Relaxed structures: CaGa2S4

A uniaxial stress strained CaGa2S4 along [100]. Positive strain is tensile. Indices refer to the conventional cell of the ordered crystal (Cccm). The atoms and the rest of the lattice relaxed, so that the only stress is the imposed one.

CaGa2S4 (Cccm), relaxed in PBEsol (VASP):
{"group": "Cccm", "cell": {"a": 5.969, "b": 9.98, "c": 10.033}, "sites": [["Ca", "4b", 0, 0.5, 0.25], ["Ga", "8l", 0.0019, 0.2328, 0], ["S", "8k", 0.25, 0.25, 0.1732], ["S", "8l", 0.2256, 0.4222, 0.5]]}

CaGa2S4 (Cccm), -1.5% uniaxial strain along [100], relaxed in PBEsol (VASP):
{"group": "Cccm", "cell": {"a": 5.88, "b": 10.018, "c": 10.066}, "sites": [["Ca", "4b", 0, 0.5, 0.25], ["Ga", "8l", 0.0018, 0.2335, 0], ["S", "8k", 0.25, 0.25, 0.1737], ["S", "8l", 0.2265, 0.4228, 0.5]]}

CaGa2S4 (Cccm), -0.75% uniaxial strain along [100], relaxed in PBEsol (VASP):
{"group": "Cccm", "cell": {"a": 5.925, "b": 9.998, "c": 10.049}, "sites": [["Ca", "4b", 0, 0.5, 0.25], ["Ga", "8l", 0.0019, 0.2331, 0], ["S", "8k", 0.25, 0.25, 0.1734], ["S", "8l", 0.226, 0.4225, 0.5]]}

CaGa2S4 (Cccm), +0.75% uniaxial strain along [100], relaxed in PBEsol (VASP):
{"group": "Cccm", "cell": {"a": 6.014, "b": 9.96, "c": 10.016}, "sites": [["Ca", "4b", 0, 0.5, 0.25], ["Ga", "8l", 0.0019, 0.2324, 0], ["S", "8k", 0.25, 0.25, 0.1729], ["S", "8l", 0.2251, 0.4219, 0.5]]}

CaGa2S4 (Cccm), +1.5% uniaxial strain along [100], relaxed in PBEsol (VASP):
{"group": "Cccm", "cell": {"a": 6.059, "b": 9.945, "c": 10.002}, "sites": [["Ca", "4b", 0, 0.5, 0.25], ["Ga", "8l", 0.002, 0.2321, 0], ["S", "8k", 0.25, 0.25, 0.1726], ["S", "8l", 0.2247, 0.4215, 0.5]]}

CaGa2S4 (Cccm), +1.5% uniaxial strain along [100], other dimensions held, relaxed in PBEsol (VASP):
{"group": "Cccm", "cell": {"a": 6.059, "b": 9.978, "c": 10.026}, "sites": [["Ca", "4b", 0, 0.5, 0.25], ["Ga", "8l", 0.0019, 0.2322, 0], ["S", "8k", 0.25, 0.25, 0.1723], ["S", "8l", 0.2246, 0.4211, 0.5]]}
